Relaxed structures: SiO2

One point defect at a time was put into SiO2: O vacancy; O interstitial; Li interstitial. The perfect cell has 27 atoms. Its lattice was held, and the atoms relaxed.

A neutral Li interstitial in SiO2 (P3121), 27-atom cell, relaxed in PBEsol:
28
Lattice="4.9497 0 5.442 -2.4748 4.2865 5.442 -2.4748 -4.2865 5.442" pbc="T T T"
Si -1.186 1.911 3.6
O 0.261 1.638 4.279
O 0.251 -1.658 4.759
Si -1.183 -1.992 5.453
O 3.17 -0.698 5.959
O -1.758 -0.602 6.061
O -1.017 -3.074 6.649
O 1.373 1.106 6.646
Si 2.348 -0.074 7.206
Si -2.712 -0.029 7.247
O -1.125 3.152 7.814
O -3.6 -1.199 7.918
O 1.347 -1.153 7.959
O 3.346 0.508 8.338
O 0.886 -3.793 8.37
O -1.719 0.627 8.4
Li -0.033 -0.181 8.997
Si -1.266 2.093 9.02
Si 1.348 -2.406 9.052
O 0.191 1.632 9.667
O 2.779 -2.619 9.759
O 0.227 -1.806 10.116
O 2.703 2.365 10.187
Si 1.238 2.169 10.834
Si -1.212 -2.112 10.871
O -1.703 -0.662 11.425
O 1.251 1.103 12.068
Si -2.592 -0.021 12.632
